Crystal record: Al2In2GaAs5 (Pm)

Al2In2GaAs5 was modelled from In4GaAs5 (R3m; itself made from InAs by substitution) by replacing 50% of the In by Al in an ordered pattern.

Method
The geometry is from PBEsol (VASP, 450 eV cutoff) under symmetry constraints. Values from the machine-learned potential PET-MAD-S 1.6+D3(BJ) follow a separate relaxation.

Computing times, on virtual CPUs of a shared server
Method | k-points | One run
PBEsol (VASP) | 5×3×1 | 6.9 min on 1 CPU
SCAN (VASP) | 5×3×1 | 24 min on 2 CPUs
PET-MAD-S 1.6+D3(BJ) | n/a | under 1 s on 1 CPU
One run is the wall time to compute the 20-atom cell from scratch, at fixed geometry with those k-points, plus any analysis of its bands, orbitals and charges, which differs between methods.

Structure
The crystal is monoclinic (Pm). Its primitive cell in POSCAR format:
Al2In2GaAs5
1.0
-2.0691 3.5838 0
-6.178 -3.5668 0.009
2.0409 1.1783 16.8269
Ga As Al In
2 10 4 4
Direct
0.5 0.0496 0.6501
0 0.5497 0.6503
0 0.9855 0.0036
0.5 0.5136 0.992
0.5 0.9109 0.197
0 0.388 0.2026
0 0.7887 0.4088
0.5 0.314 0.3953
0 0.2025 0.6065
0.5 0.699 0.6025
0.5 0.1116 0.7958
0 0.5852 0.7957
0.5 0.8492 0.0504
0.5 0.2503 0.249
0.5 0.6489 0.4546
0.5 0.4515 0.8452
0 0.3508 0.0474
0 0.7501 0.2533
0 0.1543 0.4515
0 0.9465 0.8485

Stability
At 0 K, PET-MAD-S 1.6+D3(BJ) finds no imaginary vibration in a supercell of 40 atoms. Its PBEsol energy of mixing from In4GaAs5 and Al4GaAs5 in the R3m structure is +6 meV/atom.

Properties
Method | Band gap (eV) | Formation energy (eV/atom) | Volume per atom (Å³) | Bulk modulus (GPa)
PBEsol | 0.38 | −0.295 | 24.84 | n/a
PET-MAD-S 1.6+D3(BJ) | n/a | −0.458 | 24.61 | 64

In PBEsol the gap is direct in this ordered cell; the valence edge is mainly As p; the conduction edge is mainly As s and Ga s. SCAN in the program VASP disagrees on the band gap, giving 0.69 eV. The tight-binding model GFN1-xTB has no result, as it failed a test of convergence.